Relaxed structures: MnSi

One point defect at a time was put into MnSi: Si vacancy; Mn vacancy; Si-on-Mn antisite. The perfect cell has 32 atoms. Its lattice was held, and the atoms relaxed.

A neutral Si vacancy in MnSi (P213), 32-atom cell, spin-polarized, relaxed in r2SCAN (VASP):
{"group": "R3", "cell": {"a": 12.89, "c": 7.893}, "sites": [["Mn", "3a", 0, 0, 0.6407], ["Mn", "9b", 0.0011, 0.4997, 0.6402], ["Mn", "9b", 0.047, 0.7019, 0.453], ["Mn", "9b", 0.0475, 0.2003, 0.4514], ["Mn", "9b", 0.1326, 0.012, 0.1214], ["Mn", "9b", 0.159, 0.4536, 0.4535], ["Si", "9b", 0.002, 0.4999, 0.3446], ["Si", "9b", 0.0181, 0.383, 0.8865], ["Si", "9b", 0.021, 0.8856, 0.8865], ["Si", "9b", 0.0311, 0.8146, 0.2208], ["Si", "9b", 0.1873, 0.7183, 0.2135]]}

A neutral Mn vacancy in MnSi (P213), 32-atom cell, spin-polarized, relaxed in r2SCAN (VASP):
{"group": "R3", "cell": {"a": 12.89, "c": 7.893}, "sites": [["Mn", "9b", 0.0434, 0.2039, 0.4545], ["Mn", "9b", 0.046, 0.7033, 0.453], ["Mn", "9b", 0.1286, 0.0116, 0.1202], ["Mn", "9b", 0.1577, 0.4529, 0.4517], ["Mn", "9b", 0.1665, 0.8315, 0.9719], ["Si", "3a", 0, 0, 0.3702], ["Si", "9b", 0.0035, 0.5016, 0.3432], ["Si", "9b", 0.0201, 0.8846, 0.8838], ["Si", "9b", 0.0213, 0.3868, 0.8846], ["Si", "9b", 0.0358, 0.8151, 0.2192], ["Si", "9b", 0.1833, 0.1395, 0.5488]]}

A neutral Mn vacancy in MnSi (P213), 32-atom cell, spin-polarized, relaxed in PBEsol (VASP):
{"group": "R3", "cell": {"a": 12.648, "c": 7.745}, "sites": [["Mn", "9b", 0.0451, 0.7054, 0.4539], ["Mn", "9b", 0.0458, 0.2048, 0.4499], ["Mn", "9b", 0.1269, 0.0086, 0.1219], ["Mn", "9b", 0.1573, 0.4527, 0.4572], ["Mn", "9b", 0.1664, 0.8327, 0.9703], ["Si", "3a", 0, 0, 0.3671], ["Si", "9b", 0.0024, 0.5009, 0.3456], ["Si", "9b", 0.0197, 0.3855, 0.8833], ["Si", "9b", 0.0198, 0.8855, 0.8823], ["Si", "9b", 0.0327, 0.8134, 0.2159], ["Si", "9b", 0.1869, 0.1397, 0.5517]]}

A neutral Si-on-Mn antisite in MnSi (P213), 32-atom cell, spin-polarized, relaxed in r2SCAN (VASP):
{"group": "R3", "cell": {"a": 12.89, "c": 7.893}, "sites": [["Mn", "9b", 0.0444, 0.1996, 0.4566], ["Mn", "9b", 0.0475, 0.7023, 0.4507], ["Mn", "9b", 0.1311, 0.0103, 0.1209], ["Mn", "9b", 0.1632, 0.4609, 0.4491], ["Mn", "9b", 0.1673, 0.3359, 0.9687], ["Si", "3a", 0, 0, 0.3449], ["Si", "3a", 0, 0, 0.6599], ["Si", "9b", 0.0007, 0.4991, 0.3417], ["Si", "9b", 0.0185, 0.3828, 0.8836], ["Si", "9b", 0.0191, 0.8761, 0.8995], ["Si", "9b", 0.0336, 0.8143, 0.2181], ["Si", "9b", 0.1828, 0.7209, 0.2096]]}
